RuCo4Ga3 (P4/mmm)

This crystal was derived from FeCo4Ga3 (P4/mmm) by replacing Fe by Ru.

VASP relaxed the cell in PBEsol, with PBE PAW potentials (Co, Ga_d, Ru_pv), a 500 eV cutoff, Gaussian smearing of 0.1 eV. That geometry also served for r2SCAN (GPAW). A copy was also relaxed with the machine-learned potential PET-OMat-S and SOGGA11 (VASP).

Computing times, on virtual CPUs of a shared Intel Xeon server
Method | k-points | One run
PBEsol (VASP) | 13×13×3 | not given
SOGGA11 (VASP) | 13×13×3 | not given
r2SCAN (GPAW) | 13×13×3 | 4.7 min on 8 CPUs
PET-OMat-S | n/a | under 1 s on 1 CPU
One run is the wall time to compute the 8-atom cell from scratch, at fixed geometry with those k-points, plus any analysis of its bands, orbitals and charges, which differs between methods.

SOGGA11 is a GGA of the Minnesota family, which keeps the gradient expansion to second order and was otherwise fitted to molecules. The density of states is a broadened average over interpolated bands, and can be 20% or more from the value at the Fermi level itself. The spins were started parallel, and another order may lie lower. A review of the runs doubts the formation energy from r2SCAN (GPAW), as the result may owe much to the strain of another method's geometry.

Property | PBEsol | PET-OMat-S | r2SCAN | SOGGA11
Formation energy (eV/atom) | −0.188 | −0.133 | n/a | −0.120
Spin moment per atom (μB) | 0.13 | n/a | 0.42 | 0.12
Volume per atom (Å³) | 11.55 | 12.06 | n/a | 12.53
Bulk modulus (GPa) | n/a | 181 | n/a | n/a
Density of states at E_F (states/eV per atom) | 0.82 | n/a | 0.62 | 0.95

It has no band gap in PBEsol, and the states at the Fermi level are mainly Co d and Ru d. With 17×17×4 k-points in place of 13×13×3, PBEsol gives a spin moment per atom of 0.10 μB.

At 0 K, PET-OMat-S finds it unstable, with imaginary vibration in a supercell of 32 atoms (down to 81i cm⁻¹).

The crystal is tetragonal, P4/mmm (No. 123), with a = 2.689 Å, c = 12.772 Å. Its sites are Ru 1a (0, 0, 0); Co 2h (1/2, 1/2, 0.1306), 2h (1/2, 1/2, 0.3780); Ga 1b (0, 0, 1/2), 2g (0, 0, 0.2559).